CsRbGeBr3Cl (I4mm)

This crystal was built from CsRbGeBr4 (I4mm) by replacing 25% of the Br by Cl in an ordered pattern.

The geometry is from HSE06 (our DFT code, 420 eV cutoff) under symmetry constraints. Values from r2SCAN (our DFT code) and the machine-learned potential PET-MAD-S 1.6 follow a separate relaxation.

Computing times, on virtual CPUs of a shared AMD EPYC server
Method | k-points | One run
HSE06 (our DFT code) | 5×5×5 | 45 s on 4 CPUs
r2SCAN (our DFT code) | 5×5×5 | 47 s on 1 CPU
SCAN (GPAW) | 5×5×5 | not given
HISS (our DFT code) | 3×3×3 | 65 s on 1 CPU
PET-MAD-S 1.6 | n/a | under 1 s on 1 CPU
One run is the wall time to compute the 7-atom cell from scratch, at fixed geometry with those k-points, plus any analysis of its bands, orbitals and charges, which differs between methods. Semilocal runs correct the energies, forces and stresses of HISS (our DFT code) for a coarse k-mesh, and a single run's time leaves them out.

A machine-learned potential finds that this structure, once disturbed, distorts and gains at least 7 meV per atom. The formation energy's elemental references include the Br2 molecule.

The crystal is tetragonal (I4mm). Its primitive cell in POSCAR format:
CsRbGeBr3Cl
1.0
1.572 -3.5659 3.897
-1.572 3.5659 3.897
-6.4159 -7.0873 0
Ge Cl Br Rb Cs
1 1 3 1 1
Direct
0.636 0.364 0.7281
0.4869 0.5131 0.0263
0.8009 0.1991 0.3983
0.6426 0.8574 0.7148
0.1426 0.3574 0.7148
0.2858 0.7142 0.4284
0.0003 0.9997 0.9994

Cs has 5 Br at 3.48 to 3.71 Å; Ge has 5 Br at 2.76 to 2.88 and 1 Cl at 2.60 Å.

Property | HSE06 | r2SCAN | PET-MAD-S 1.6
Band gap (eV) | 1.80 | 1.36 | n/a
Formation energy (eV/atom) | −1.442 | −1.565 | −1.576
Volume per atom (Å³) | 37.88 | 37.17 | 37.18
Harmonic-mean electron mass (m_e) | n/a | 0.200 | n/a
Harmonic-mean hole mass (m_e) | n/a | 0.16 | n/a

In HSE06 the gap is direct.

At 0 K, HSE06 finds it unstable, with imaginary vibration at the zone centre (down to 64i cm⁻¹), though PBEsol in our DFT code finds no imaginary vibration at the zone centre.